Relaxed structures: Nb2WMo

The outermost plane of Mo on both faces of a (110) film of Nb2WMo was replaced by Cr, Cu or Ta. The film has 16 atoms in its cell. They relaxed, at the in-plane lattice that an earlier step gave it.

A (110) film of Nb2WMo, about 9 Å thick, relaxed in PBEsol (GPAW):
16
Lattice="4.5227 0 0 0 6.3961 0 0 0 19.7841" pbc="T T F"
Nb 0 1.605 6.542
Nb 0 4.791 6.542
Mo 2.261 0 6.587
W 2.261 3.198 6.589
W 0 0 8.741
Mo 0 3.198 8.748
Nb 2.261 1.603 8.759
Nb 2.261 4.793 8.759
Mo 2.261 0 11.036
Nb 0 1.595 11.025
W 2.261 3.198 11.044
Nb 0 4.801 11.025
W 0 0 13.196
Nb 2.261 1.593 13.242
Mo 0 3.198 13.197
Nb 2.261 4.803 13.242

A (110) film of Nb2WMo, about 9 Å thick, with Cr for the outermost Mo, spin-polarized, relaxed in PBEsol (GPAW):
16
Lattice="4.5227 0 0 0 6.3961 0 0 0 19.7002" pbc="T T F"
Nb 0 1.59 6.531
Nb 0 4.806 6.531
W 2.261 3.198 6.573
Cr 2.261 0 6.707
W 0 0 8.704
Nb 2.261 1.598 8.715
Mo 0 3.198 8.696
Nb 2.261 4.798 8.715
Mo 2.261 0 11.004
Nb 0 1.6 10.985
W 2.261 3.198 10.997
Nb 0 4.796 10.985
Cr 0 3.198 12.993
W 0 0 13.127
Nb 2.261 1.608 13.169
Nb 2.261 4.788 13.169

A (110) film of Nb2WMo, about 9 Å thick, with Cu for the outermost Mo, relaxed in PBEsol (GPAW):
16
Lattice="4.5227 0 0 0 6.3961 0 0 0 19.7002" pbc="T T F"
Cu 2.261 0 6.645
Nb 0 1.702 6.562
W 2.261 3.198 6.577
Nb 0 4.694 6.562
W 0 0 8.666
Nb 2.261 1.627 8.73
Mo 0 3.198 8.735
Nb 2.261 4.769 8.73
Mo 2.261 0 10.965
Nb 0 1.571 10.97
W 2.261 3.198 11.035
Nb 0 4.825 10.97
W 0 0 13.123
Nb 2.261 1.496 13.138
Cu 0 3.198 13.055
Nb 2.261 4.9 13.138

A (110) film of Nb2WMo, about 9 Å thick, with Ta for the outermost Mo, relaxed in PBEsol (GPAW):
16
Lattice="4.5227 0 0 0 6.3961 0 0 0 19.7002" pbc="T T F"
Ta 2.261 0 6.44
Nb 0 1.639 6.482
W 2.261 3.198 6.545
Nb 0 4.758 6.482
W 0 0 8.675
Nb 2.261 1.608 8.728
Mo 0 3.198 8.714
Nb 2.261 4.789 8.728
Mo 2.261 0 10.986
Nb 0 1.59 10.972
W 2.261 3.198 11.025
Nb 0 4.806 10.972
W 0 0 13.155
Nb 2.261 1.56 13.218
Nb 2.261 4.837 13.218
Ta 0 3.198 13.26
